Relaxed structures: MoSiGe

In MoSiGe, every Si atom was replaced by Al or As. Each began in the structure of MoSiGe, and the atoms and the lattice relaxed within its symmetry.

MoSiGe (P3212), relaxed in optB88-vdW (VASP):
{"group": "P3_212", "cell": {"a": 4.749, "c": 6.723}, "sites": [["Ge", "3b", 0.328, 0.164, 0.5], ["Mo", "3b", 0.0031, 0.5016, 0.5], ["Si", "3b", 0.1675, 0.3349, "5/6"]]}

MoSiGe (P3212), relaxed in BEEF-vdW (VASP):
{"group": "P3_212", "cell": {"a": 4.727, "c": 6.715}, "sites": [["Ge", "3b", 0.3267, 0.1634, 0.5], ["Mo", "3b", 0.0029, 0.5015, 0.5], ["Si", "3b", 0.1674, 0.3347, "5/6"]]}

MoSiGe (P3212), relaxed in r2SCAN+rVV10 (VASP):
{"group": "P3_212", "cell": {"a": 4.691, "c": 6.677}, "sites": [["Ge", "3b", 0.3272, 0.1636, 0.5], ["Mo", "3b", 0.0031, 0.5015, 0.5], ["Si", "3b", 0.1671, 0.3343, "5/6"]]}

MoAlGe (P3212), relaxed in optB88-vdW (VASP):
{"group": "P3_212", "cell": {"a": 4.859, "c": 6.71}, "sites": [["Al", "3b", 0.1667, 0.3334, "5/6"], ["Ge", "3b", 0.3257, 0.1629, 0.5], ["Mo", "3b", 0.5029, 0.0058, "5/6"]]}

MoAlGe (P3212), relaxed in r2SCAN+rVV10 (VASP):
{"group": "P3_212", "cell": {"a": 4.815, "c": 6.669}, "sites": [["Al", "3b", 0.166, 0.3319, "5/6"], ["Ge", "3b", 0.3256, 0.1628, 0.5], ["Mo", "3b", 0.5028, 0.0056, "5/6"]]}

MoAlGe (P3212), relaxed in HSE06 (our DFT code):
{"group": "P3_212", "cell": {"a": 4.805, "c": 6.648}, "sites": [["Al", "3b", 0.1662, 0.3325, "5/6"], ["Ge", "3b", 0.3256, 0.1628, 0.5], ["Mo", "3b", 0.503, 0.006, "5/6"]]}

MoGeAs (P3212), relaxed in PBEsol (our DFT code):
{"group": "P3_212", "cell": {"a": 4.791, "c": 6.954}, "sites": [["As", "3b", 0.1635, 0.327, "5/6"], ["Ge", "3b", 0.3342, 0.1671, 0.5], ["Mo", "3b", 0.0022, 0.5011, 0.5]]}

MoGeAs (P3212), relaxed in optB88-vdW (VASP):
{"group": "P3_212", "cell": {"a": 4.885, "c": 7.044}, "sites": [["As", "3b", 0.1634, 0.3268, "5/6"], ["Ge", "3b", 0.3352, 0.1676, 0.5], ["Mo", "3b", 0.0015, 0.5008, 0.5]]}

MoGeAs (P3212), relaxed in BEEF-vdW (VASP):
{"group": "P3_212", "cell": {"a": 4.877, "c": 7.026}, "sites": [["As", "3b", 0.1633, 0.3265, "5/6"], ["Ge", "3b", 0.3343, 0.1672, 0.5], ["Mo", "3b", 0.0018, 0.5009, 0.5]]}

MoGeAs (P3212), relaxed in r2SCAN+rVV10 (VASP):
{"group": "P3_212", "cell": {"a": 4.828, "c": 6.951}, "sites": [["As", "3b", 0.0077, 0.5038, 0.5], ["Ge", "3b", 0.1665, 0.333, "5/6"], ["Mo", "3b", 0.3355, 0.1678, 0.5]]}

MoGeAs (P3212), relaxed in HSE06 (our DFT code):
{"group": "P3_212", "cell": {"a": 4.811, "c": 6.902}, "sites": [["As", "3b", 0.1622, 0.3245, "5/6"], ["Ge", "3b", 0.3329, 0.1665, 0.5], ["Mo", "3b", 0.0031, 0.5015, 0.5]]}

MoAlGe (P3212), held on the lattice of MoSiGe, relaxed in r2SCAN (our DFT code):
{"group": "P3_212", "cell": {"a": 4.692, "c": 6.678}, "sites": [["Al", "3b", 0.5002, 0.0004, "5/6"], ["Ge", "3b", 0.1715, 0.3429, "5/6"], ["Mo", "3b", 0.3275, 0.1637, 0.5]]}

MoAlGe (P3212), held on the lattice of MoSiGe, relaxed in PBEsol (our DFT code):
{"group": "P3_212", "cell": {"a": 4.675, "c": 6.663}, "sites": [["Al", "3b", 0.5009, 0.0017, "5/6"], ["Ge", "3b", 0.1715, 0.343, "5/6"], ["Mo", "3b", 0.3269, 0.1634, 0.5]]}

MoAlGe (P3212), held on the lattice of MoSiGe, relaxed in optB88-vdW (VASP):
{"group": "P3_212", "cell": {"a": 4.749, "c": 6.723}, "sites": [["Al", "3b", 0.5006, 0.0011, "5/6"], ["Ge", "3b", 0.1714, 0.3427, "5/6"], ["Mo", "3b", 0.3275, 0.1638, 0.5]]}

MoAlGe (P3212), held on the lattice of MoSiGe, relaxed in r2SCAN+rVV10 (VASP):
{"group": "P3_212", "cell": {"a": 4.69, "c": 6.678}, "sites": [["Al", "3b", 0.1672, 0.3343, "5/6"], ["Ge", "3b", 0.3231, 0.1616, 0.5], ["Mo", "3b", 0.503, 0.006, "5/6"]]}

MoAlGe (P3212), held on the lattice of MoSiGe, relaxed in HSE06 (our DFT code):
{"group": "P3_212", "cell": {"a": 4.674, "c": 6.652}, "sites": [["Al", "3b", 0.1673, 0.3347, "5/6"], ["Ge", "3b", 0.3232, 0.1616, 0.5], ["Mo", "3b", 0.5031, 0.0063, "5/6"]]}
